Relaxed structures: Pb2CdI6

In Pb2CdI6, every Cd atom was replaced by Ca, Zn or Hg. Each began in the structure of Pb2CdI6, and the atoms and the lattice relaxed within its symmetry.

Pb2CdI6 (P3m1), relaxed in PBE+D3(BJ) (Quantum ESPRESSO):
{"group": "P3m1", "cell": {"a": 4.421, "c": 20.96}, "sites": [["Cd", "1b", "1/3", "2/3", 0.0003], ["I", "1a", 0, 0, 0.2348], ["I", "1a", 0, 0, 0.9214], ["I", "1b", "1/3", "2/3", 0.5774], ["I", "1c", "2/3", "1/3", 0.0793], ["I", "1c", "2/3", "1/3", 0.4222], ["I", "1c", "2/3", "1/3", 0.7649], ["Pb", "1a", 0, 0, 0.6712], ["Pb", "1b", "1/3", "2/3", 0.3285]]}

Pb2CdI6 (P3m1), relaxed in PBEsol+D3 (SIESTA):
{"group": "P3m1", "cell": {"a": 4.307, "c": 20.391}, "sites": [["Cd", "1b", "1/3", "2/3", 0.0003], ["I", "1a", 0, 0, 0.2295], ["I", "1a", 0, 0, 0.9198], ["I", "1b", "1/3", "2/3", 0.5743], ["I", "1c", "2/3", "1/3", 0.0808], ["I", "1c", "2/3", "1/3", 0.4254], ["I", "1c", "2/3", "1/3", 0.7703], ["Pb", "1a", 0, 0, 0.6723], ["Pb", "1b", "1/3", "2/3", 0.3274]]}

Pb2CaI6 (P3m1), relaxed in PBE+D3(BJ) (Quantum ESPRESSO):
{"group": "P3m1", "cell": {"a": 4.507, "c": 20.974}, "sites": [["Ca", "1b", "1/3", "2/3", 0.0004], ["I", "1a", 0, 0, 0.24], ["I", "1a", 0, 0, 0.9172], ["I", "1b", "1/3", "2/3", 0.5769], ["I", "1c", "2/3", "1/3", 0.0836], ["I", "1c", "2/3", "1/3", 0.4227], ["I", "1c", "2/3", "1/3", 0.7596], ["Pb", "1a", 0, 0, 0.6682], ["Pb", "1b", "1/3", "2/3", 0.3314]]}

Pb2CaI6 (P3m1), relaxed in PBEsol+D3 (SIESTA):
{"group": "P3m1", "cell": {"a": 4.404, "c": 20.419}, "sites": [["Ca", "1b", "1/3", "2/3", 0.0002], ["I", "1a", 0, 0, 0.2362], ["I", "1a", 0, 0, 0.9143], ["I", "1b", "1/3", "2/3", 0.5734], ["I", "1c", "2/3", "1/3", 0.0862], ["I", "1c", "2/3", "1/3", 0.4264], ["I", "1c", "2/3", "1/3", 0.7635], ["Pb", "1a", 0, 0, 0.6685], ["Pb", "1b", "1/3", "2/3", 0.3313]]}

Pb2ZnI6 (P3m1), relaxed in PBE+D3(BJ) (Quantum ESPRESSO) (doubtful):
{"group": "P3m1", "cell": {"a": 4.31, "c": 21.027}, "sites": [["I", "1a", 0, 0, 0.2296], ["I", "1a", 0, 0, 0.9272], ["I", "1b", "1/3", "2/3", 0.5776], ["I", "1c", "2/3", "1/3", 0.0734], ["I", "1c", "2/3", "1/3", 0.422], ["I", "1c", "2/3", "1/3", 0.7701], ["Pb", "1a", 0, 0, 0.6739], ["Pb", "1b", "1/3", "2/3", 0.3258], ["Zn", "1b", "1/3", "2/3", 0.0003]]}

Pb2ZnI6 (P3m1), relaxed in PBEsol+D3 (SIESTA):
{"group": "P3m1", "cell": {"a": 4.205, "c": 20.492}, "sites": [["I", "1a", 0, 0, 0.2245], ["I", "1a", 0, 0, 0.9257], ["I", "1b", "1/3", "2/3", 0.5748], ["I", "1c", "2/3", "1/3", 0.0748], ["I", "1c", "2/3", "1/3", 0.425], ["I", "1c", "2/3", "1/3", 0.7754], ["Pb", "1a", 0, 0, 0.6751], ["Pb", "1b", "1/3", "2/3", 0.3247], ["Zn", "1b", "1/3", "2/3", 0.0002]]}

Pb2HgI6 (P3m1), unstable to distortion according to a learned potential, relaxed in PBE+D3(BJ) (Quantum ESPRESSO):
{"group": "P3m1", "cell": {"a": 4.445, "c": 20.823}, "sites": [["Hg", "1b", "1/3", "2/3", 0.0006], ["I", "1a", 0, 0, 0.2343], ["I", "1a", 0, 0, 0.9198], ["I", "1b", "1/3", "2/3", 0.5777], ["I", "1c", "2/3", "1/3", 0.0814], ["I", "1c", "2/3", "1/3", 0.4217], ["I", "1c", "2/3", "1/3", 0.7651], ["Pb", "1a", 0, 0, 0.6714], ["Pb", "1b", "1/3", "2/3", 0.3279]]}

Pb2HgI6 (P3m1), unstable to distortion according to a learned potential, relaxed in PBEsol+D3 (SIESTA):
{"group": "P3m1", "cell": {"a": 4.312, "c": 20.226}, "sites": [["Hg", "1b", "1/3", "2/3", 0.0005], ["I", "1a", 0, 0, 0.2275], ["I", "1a", 0, 0, 0.9193], ["I", "1b", "1/3", "2/3", 0.5747], ["I", "1c", "2/3", "1/3", 0.0817], ["I", "1c", "2/3", "1/3", 0.4248], ["I", "1c", "2/3", "1/3", 0.772], ["Pb", "1a", 0, 0, 0.6734], ["Pb", "1b", "1/3", "2/3", 0.3261]]}

Pb2ZnI6 (P3m1), held on the lattice of Pb2CdI6, relaxed in PBE+D3(BJ) (Quantum ESPRESSO):
{"group": "P3m1", "cell": {"a": 4.421, "c": 20.961}, "sites": [["I", "1a", 0, 0, 0.2319], ["I", "1a", 0, 0, 0.9285], ["I", "1b", "1/3", "2/3", 0.5796], ["I", "1c", "2/3", "1/3", 0.0723], ["I", "1c", "2/3", "1/3", 0.42], ["I", "1c", "2/3", "1/3", 0.7678], ["Pb", "1a", 0, 0, 0.6737], ["Pb", "1b", "1/3", "2/3", 0.3259], ["Zn", "1b", "1/3", "2/3", 0.0004]]}

Pb2ZnI6 (P3m1), held on the lattice of Pb2CdI6, relaxed in PBEsol+D3 (SIESTA):
{"group": "P3m1", "cell": {"a": 4.306, "c": 20.392}, "sites": [["I", "1a", 0, 0, 0.2262], ["I", "1a", 0, 0, 0.9266], ["I", "1b", "1/3", "2/3", 0.5765], ["I", "1c", "2/3", "1/3", 0.0739], ["I", "1c", "2/3", "1/3", 0.4232], ["I", "1c", "2/3", "1/3", 0.7736], ["Pb", "1a", 0, 0, 0.6751], ["Pb", "1b", "1/3", "2/3", 0.3246], ["Zn", "1b", "1/3", "2/3", 0.0002]]}
